Relaxed structures: GaAlAs2

Hydrostatic pressure was applied to GaAlAs2. The atoms and the lattice relaxed at each pressure.

GaAlAs2 (R3m), at 0.5 GPa, relaxed in PBE (VASP):
{"group": "R3m", "cell": {"a": 4.05, "c": 19.828}, "sites": [["Al", "3a", 0, 0, 0.0003], ["As", "3a", 0, 0, 0.3745], ["As", "3a", 0, 0, 0.8753], ["Ga", "3a", 0, 0, 0.4999]]}

GaAlAs2 (R3m), at 1 GPa, relaxed in PBE (VASP):
{"group": "R3m", "cell": {"a": 4.04, "c": 19.779}, "sites": [["Al", "3a", 0, 0, 0.0003], ["As", "3a", 0, 0, 0.3745], ["As", "3a", 0, 0, 0.8753], ["Ga", "3a", 0, 0, 0.4999]]}

GaAlAs2 (R3m), at 1.5 GPa, relaxed in PBE (VASP):
{"group": "R3m", "cell": {"a": 4.03, "c": 19.732}, "sites": [["Al", "3a", 0, 0, 0.9997], ["As", "3a", 0, 0, 0.1247], ["As", "3a", 0, 0, 0.6255], ["Ga", "3a", 0, 0, 0.5001]]}
